Relaxed structures: InScO3

Biaxial strain was applied to InScO3 in the (0001) plane. Positive strain is tensile. The atoms and the rest of the lattice relaxed, so that the only stress is the imposed one.

InScO3 (P63/mmc), -0.75% biaxial strain in the (0001) plane, relaxed in PBEsol (Quantum ESPRESSO):
{"group": "P6_3/mmc", "cell": {"a": 3.397, "c": 12.57}, "sites": [["In", "2a", 0, 0, 0], ["O", "2b", 0, 0, 0.25], ["O", "4f", "1/3", "2/3", 0.0822], ["Sc", "2c", "1/3", "2/3", 0.25]]}

InScO3 (P63/mmc), +0.75% biaxial strain in the (0001) plane, relaxed in PBEsol (Quantum ESPRESSO):
{"group": "P6_3/mmc", "cell": {"a": 3.449, "c": 12.431}, "sites": [["In", "2a", 0, 0, 0], ["O", "2b", 0, 0, 0.25], ["O", "4f", "1/3", "2/3", 0.081], ["Sc", "2c", "1/3", "2/3", 0.25]]}

InScO3 (P63/mmc), +1.5% biaxial strain in the (0001) plane, relaxed in PBEsol (Quantum ESPRESSO):
{"group": "P6_3/mmc", "cell": {"a": 3.474, "c": 12.359}, "sites": [["In", "2a", 0, 0, 0], ["O", "2b", 0, 0, 0.25], ["O", "4f", "1/3", "2/3", 0.0804], ["Sc", "2c", "1/3", "2/3", 0.25]]}

InScO3 (P63/mmc), +1.5% biaxial strain in the (0001) plane, other dimensions held, relaxed in PBEsol (Quantum ESPRESSO):
{"group": "P6_3/mmc", "cell": {"a": 3.474, "c": 12.502}, "sites": [["In", "2a", 0, 0, 0], ["O", "2b", 0, 0, 0.25], ["O", "4f", "1/3", "2/3", 0.0809], ["Sc", "2c", "1/3", "2/3", 0.25]]}
